Relaxed structures: NiAl

In NiAl, every Ni atom was replaced by Co, Ir or Pt. Each began in the structure of NiAl, and the atoms and the lattice relaxed within its symmetry.

IrAl (Pm-3m), held on the lattice of NiAl, relaxed in PBEsol (VASP):
{"group": "Pm-3m", "cell": {"a": 2.863}, "sites": [["Al", "1b", 0.5, 0.5, 0.5], ["Ir", "1a", 0, 0, 0]]}

IrAl (Pm-3m), held on the lattice of NiAl, relaxed in r2SCAN (VASP):
{"group": "Pm-3m", "cell": {"a": 2.862}, "sites": [["Al", "1b", 0.5, 0.5, 0.5], ["Ir", "1a", 0, 0, 0]]}
